Relaxed structures: Mo4SSe6Te

One point defect at a time was put into Mo4SSe6Te: Mo vacancy (site 3 of 4); Mo vacancy (site 4 of 4). The perfect cell has 24 atoms. Its lattice was held, and the atoms relaxed.

Mo4SSe6Te (Pm), relaxed in r2SCAN+D3(BJ):
{"group": "Pm", "cell": {"a": 5.734, "b": 3.313, "c": 13.124, "beta": 90.0}, "sites": [["Mo", "1a", 0.3261, 0, 0.7596], ["Mo", "1a", 0.6658, 0, 0.2457], ["Mo", "1b", 0.1666, 0.5, 0.2455], ["Mo", "1b", 0.8416, 0.5, 0.7602], ["S", "1b", 0.1685, 0.5, 0.8746], ["Se", "1a", 0.3321, 0, 0.3717], ["Se", "1a", 0.3326, 0, 0.1194], ["Se", "1a", 0.6659, 0, 0.8837], ["Se", "1b", 0.1675, 0.5, 0.6313], ["Se", "1b", 0.8331, 0.5, 0.1198], ["Se", "1b", 0.8336, 0.5, 0.3713], ["Te", "1a", 0.6665, 0, 0.6173]]}

Mo4SSe6Te (Pm), relaxed in rVV10:
{"group": "Pm", "cell": {"a": 5.828, "b": 3.368, "c": 13.232, "beta": 90.01}, "sites": [["Mo", "1a", 0.3258, 0, 0.7599], ["Mo", "1a", 0.6658, 0, 0.2456], ["Mo", "1b", 0.1668, 0.5, 0.2454], ["Mo", "1b", 0.8418, 0.5, 0.7605], ["S", "1b", 0.1685, 0.5, 0.8754], ["Se", "1a", 0.3321, 0, 0.3729], ["Se", "1a", 0.3325, 0, 0.118], ["Se", "1a", 0.6658, 0, 0.8852], ["Se", "1b", 0.1675, 0.5, 0.6301], ["Se", "1b", 0.8332, 0.5, 0.1184], ["Se", "1b", 0.8338, 0.5, 0.3724], ["Te", "1a", 0.6664, 0, 0.6163]]}

A neutral Mo vacancy (site 3 of 4) in Mo4SSe6Te (Pm), 24-atom cell, relaxed in r2SCAN+D3(BJ) (doubtful: the cell, or its vacuum, may be too small for this result):
23
Lattice="-5.7335 3.3127 0 5.7335 3.3127 0 -0.0001 -3.3127 -13.124" pbc="T T T"
S -1.082 -1.656 -11.616
Se 1.831 -0.131 -11.455
Se -3.903 0.131 -11.455
S -1.015 1.656 -11.542
Mo -1.805 -0.093 -10.06
Mo 3.928 0.093 -10.06
Mo 0.902 1.656 -10.111
Se -0.606 -1.656 -8.466
Se -0.986 1.656 -8.397
Te 2.045 0.221 -8.075
Te 2.045 3.092 -8.075
Se -1.932 -0.001 -4.838
Se -4.807 1.656 -4.839
Se 0.913 1.656 -4.83
Se -1.932 3.313 -4.838
Mo -0.992 1.656 -3.177
Mo -3.85 3.313 -3.188
Mo 1.884 3.313 -3.188
Mo -0.982 4.969 -3.181
Se 0.926 1.656 -1.536
Se -1.944 3.315 -1.526
Se 3.789 3.31 -1.526
Se 0.933 4.969 -1.527

A neutral Mo vacancy (site 3 of 4) in Mo4SSe6Te (Pm), 24-atom cell, relaxed in rVV10 (doubtful: the cell, or its vacuum, may be too small for this result):
23
Lattice="-5.8282 3.3683 0.0006 5.8282 3.3683 -0.0006 0.0013 -3.3683 -13.2322" pbc="T T T"
S -1.087 -1.684 -11.71
Se 1.867 -0.131 -11.567
Se -3.961 0.131 -11.566
S -1.025 1.684 -11.646
Mo 0.919 1.684 -10.195
Mo -1.83 -0.092 -10.144
Mo 3.998 0.092 -10.145
Se -0.632 -1.684 -8.501
Se -0.998 1.684 -8.448
Te 2.075 0.207 -8.129
Te 2.075 3.161 -8.129
Se -1.964 0 -4.898
Se -4.887 1.684 -4.899
Se 0.925 1.684 -4.888
Se -1.964 3.368 -4.898
Mo -1.01 1.684 -3.205
Mo -3.914 3.369 -3.217
Mo 1.915 3.368 -3.218
Mo -1 5.053 -3.21
Se 0.941 1.684 -1.536
Se -1.977 3.371 -1.524
Se 3.851 3.366 -1.525
Se 0.948 5.053 -1.526

A neutral Mo vacancy (site 4 of 4) in Mo4SSe6Te (Pm), 24-atom cell, relaxed in r2SCAN+D3(BJ) (doubtful: the cell, or its vacuum, may be too small for this result):
23
Lattice="-5.7335 3.3127 0 5.7335 3.3127 0 -0.0001 -3.3127 -13.124" pbc="T T T"
Se -3.808 0.022 -11.579
Se 1.919 0.027 -11.59
S -0.962 -1.633 -11.464
S -0.96 1.681 -11.473
Mo 0.916 -1.631 -9.967
Mo -1.861 0.027 -9.956
Mo 3.865 0.021 -9.962
Mo 0.914 1.684 -9.965
Se -0.953 1.685 -8.275
Se 4.777 1.673 -8.286
Te 1.916 0.032 -8.086
Te 1.921 3.342 -8.084
Se -1.481 -0.073 -5.014
Se -5.029 1.935 -4.943
Se -1.961 3.227 -4.804
Se 1.138 1.981 -4.574
Mo -0.869 1.581 -3.192
Mo -3.907 3.363 -3.202
Mo -1.028 4.914 -3.123
Se 3.523 3.237 -1.804
Se 0.89 4.847 -1.666
Se -1.986 3.19 -1.548
Se 0.768 1.362 -1.351

A neutral Mo vacancy (site 4 of 4) in Mo4SSe6Te (Pm), 24-atom cell, relaxed in rVV10 (doubtful: the cell, or its vacuum, may be too small for this result):
23
Lattice="-5.8282 3.3683 0.0006 5.8282 3.3683 -0.0006 0.0013 -3.3683 -13.2322" pbc="T T T"
Se -3.866 0.022 -11.69
Se 1.954 0.026 -11.703
S -0.975 -1.66 -11.566
S -0.972 1.708 -11.575
Mo 0.933 -1.658 -10.049
Mo -1.886 0.027 -10.037
Mo 3.934 0.021 -10.046
Mo 0.93 1.711 -10.049
Se -0.966 1.714 -8.323
Se 4.859 1.7 -8.335
Te 1.951 0.032 -8.136
Te 1.956 3.397 -8.134
Se -1.573 -0.05 -5.056
Se -5.07 1.934 -4.983
Se -1.985 3.301 -4.872
Se 1.151 2.012 -4.636
Mo -0.896 1.607 -3.236
Mo -3.974 3.42 -3.243
Mo -1.043 5.007 -3.156
Se 3.598 3.291 -1.777
Se 0.916 4.924 -1.672
Se -2.017 3.254 -1.557
Se 0.763 1.37 -1.346
